Relaxed structures: WFePt2

In WFePt2, one W atom in 8 was replaced by Mo or Hf. All runs used one cell of 32 atoms, in which the atoms and the lattice relaxed.

Mo substituting for W in WFePt2 (P4/mmm), 1 in 8, spin-polarized, relaxed in PBEsol:
{"group": "I4/mmm", "cell": {"a": 7.682, "c": 15.467}, "sites": [["Fe", "4d", 0, 0.5, 0.25], ["Fe", "4e", 0, 0, 0.2499], ["Fe", "8f", 0.25, 0.25, 0.25], ["Mo", "2a", 0, 0, 0], ["Pt", "16n", 0, 0.2499, 0.3716], ["Pt", "16n", 0, 0.25, 0.1287], ["W", "2b", 0, 0, 0.5], ["W", "4c", 0, 0.5, 0], ["W", "8h", 0.2494, 0.2494, 0]]}

Hf substituting for W in WFePt2 (P4/mmm), 1 in 8, spin-polarized, relaxed in PBEsol:
{"group": "I4/mmm", "cell": {"a": 7.725, "c": 15.434}, "sites": [["Fe", "4d", 0, 0.5, 0.25], ["Fe", "4e", 0, 0, 0.2486], ["Fe", "8f", 0.25, 0.25, 0.25], ["Hf", "2a", 0, 0, 0], ["Pt", "16n", 0, 0.2497, 0.3706], ["Pt", "16n", 0, 0.2524, 0.1291], ["W", "2b", 0, 0, 0.5], ["W", "4c", 0, 0.5, 0], ["W", "8h", 0.2433, 0.2433, 0.5]]}
